Relaxed structures: Al4Te2SeS

Biaxial strain was applied to Al4Te2SeS in the (0001) plane. Positive strain is tensile. The atoms and the rest of the lattice relaxed, so that the only stress is the imposed one.

Al4Te2SeS (P3m1), -1.6% biaxial strain in the (0001) plane, relaxed in PBE+D3(BJ) (VASP):
{"group": "P3m1", "cell": {"a": 3.798, "c": 16.637}, "sites": [["Al", "1a", 0, 0, 0.0742], ["Al", "1a", 0, 0, 0.9211], ["Al", "1c", "2/3", "1/3", 0.4284], ["Al", "1c", "2/3", "1/3", 0.5823], ["S", "1b", "1/3", "2/3", 0.6389], ["Se", "1b", "1/3", "2/3", 0.3598], ["Te", "1c", "2/3", "1/3", 0.1594], ["Te", "1c", "2/3", "1/3", 0.836]]}

Al4Te2SeS (P3m1), -0.8% biaxial strain in the (0001) plane, relaxed in PBE+D3(BJ) (VASP):
{"group": "P3m1", "cell": {"a": 3.829, "c": 16.552}, "sites": [["Al", "1a", 0, 0, 0.0745], ["Al", "1a", 0, 0, 0.9206], ["Al", "1c", "2/3", "1/3", 0.4282], ["Al", "1c", "2/3", "1/3", 0.5828], ["S", "1b", "1/3", "2/3", 0.6386], ["Se", "1b", "1/3", "2/3", 0.3601], ["Te", "1c", "2/3", "1/3", 0.1592], ["Te", "1c", "2/3", "1/3", 0.836]]}

Al4Te2SeS (P3m1), +0.8% biaxial strain in the (0001) plane, relaxed in PBE+D3(BJ) (VASP):
{"group": "P3m1", "cell": {"a": 3.891, "c": 16.37}, "sites": [["Al", "1a", 0, 0, 0.0751], ["Al", "1a", 0, 0, 0.9195], ["Al", "1c", "2/3", "1/3", 0.4277], ["Al", "1c", "2/3", "1/3", 0.5839], ["S", "1b", "1/3", "2/3", 0.6382], ["Se", "1b", "1/3", "2/3", 0.3608], ["Te", "1c", "2/3", "1/3", 0.1589], ["Te", "1c", "2/3", "1/3", 0.8358]]}

Al4Te2SeS (P3m1), +1.6% biaxial strain in the (0001) plane, relaxed in PBE+D3(BJ) (VASP):
{"group": "P3m1", "cell": {"a": 3.922, "c": 16.269}, "sites": [["Al", "1a", 0, 0, 0.0755], ["Al", "1a", 0, 0, 0.9189], ["Al", "1c", "2/3", "1/3", 0.4275], ["Al", "1c", "2/3", "1/3", 0.5846], ["S", "1b", "1/3", "2/3", 0.638], ["Se", "1b", "1/3", "2/3", 0.3611], ["Te", "1c", "2/3", "1/3", 0.1588], ["Te", "1c", "2/3", "1/3", 0.8356]]}

Al4Te2SeS (P3m1), +1.6% biaxial strain in the (0001) plane, other dimensions held, relaxed in PBE+D3(BJ) (VASP):
{"group": "P3m1", "cell": {"a": 3.922, "c": 16.464}, "sites": [["Al", "1a", 0, 0, 0.0748], ["Al", "1a", 0, 0, 0.9198], ["Al", "1c", "2/3", "1/3", 0.4281], ["Al", "1c", "2/3", "1/3", 0.5837], ["S", "1b", "1/3", "2/3", 0.6368], ["Se", "1b", "1/3", "2/3", 0.3622], ["Te", "1c", "2/3", "1/3", 0.1574], ["Te", "1c", "2/3", "1/3", 0.8373]]}
